Relaxed structures: Ti6CN5

Biaxial strain was applied to Ti6CN5 in the (001) plane. Positive strain is tensile. Indices refer to the conventional cell of the ordered crystal (P2/m). On the cubic axes of the simpler crystal in which C and N aren't told apart, (001) is of the type {111}. The atoms and the rest of the lattice relaxed, so that the only stress is the imposed one.

Ti6CN5 (P2/m), +0.8% biaxial strain in the (001) plane, relaxed in PBEsol (VASP):
{"group": "P2/m", "cell": {"a": 5.215, "b": 3.006, "c": 7.274, "beta": 90.04}, "sites": [["C", "1d", 0.5, 0, 0], ["N", "1b", 0, 0.5, 0], ["N", "2m", 0.1655, 0, 0.6646], ["N", "2n", 0.3324, 0.5, 0.3347], ["Ti", "1f", 0, 0.5, 0.5], ["Ti", "1g", 0.5, 0, 0.5], ["Ti", "2m", 0.1694, 0, 0.1659], ["Ti", "2n", 0.3348, 0.5, 0.8335]]}

Ti6CN5 (P2/m), +1.6% biaxial strain in the (001) plane, relaxed in PBEsol (VASP):
{"group": "P2/m", "cell": {"a": 5.256, "b": 3.03, "c": 7.238, "beta": 90.05}, "sites": [["C", "1d", 0.5, 0, 0], ["N", "1b", 0, 0.5, 0], ["N", "2m", 0.1654, 0, 0.6645], ["N", "2n", 0.3323, 0.5, 0.3348], ["Ti", "1f", 0, 0.5, 0.5], ["Ti", "1g", 0.5, 0, 0.5], ["Ti", "2m", 0.1697, 0, 0.1658], ["Ti", "2n", 0.3351, 0.5, 0.8335]]}

Ti6CN5 (P2/m), +2.4% biaxial strain in the (001) plane, relaxed in PBEsol (VASP):
{"group": "P2/m", "cell": {"a": 5.297, "b": 3.054, "c": 7.201, "beta": 90.06}, "sites": [["C", "1d", 0.5, 0, 0], ["N", "1b", 0, 0.5, 0], ["N", "2m", 0.1653, 0, 0.6644], ["N", "2n", 0.3321, 0.5, 0.335], ["Ti", "1f", 0, 0.5, 0.5], ["Ti", "1g", 0.5, 0, 0.5], ["Ti", "2m", 0.17, 0, 0.1657], ["Ti", "2n", 0.3354, 0.5, 0.8334]]}

Ti6CN5 (P2/m), +2.4% biaxial strain in the (001) plane, other dimensions held, relaxed in PBEsol (VASP):
{"group": "P2/m", "cell": {"a": 5.297, "b": 3.054, "c": 7.311, "beta": 90.03}, "sites": [["C", "1d", 0.5, 0, 0], ["N", "1b", 0, 0.5, 0], ["N", "2m", 0.1654, 0, 0.6643], ["N", "2n", 0.3323, 0.5, 0.3348], ["Ti", "1f", 0, 0.5, 0.5], ["Ti", "1g", 0.5, 0, 0.5], ["Ti", "2m", 0.17, 0, 0.1657], ["Ti", "2n", 0.3353, 0.5, 0.8337]]}
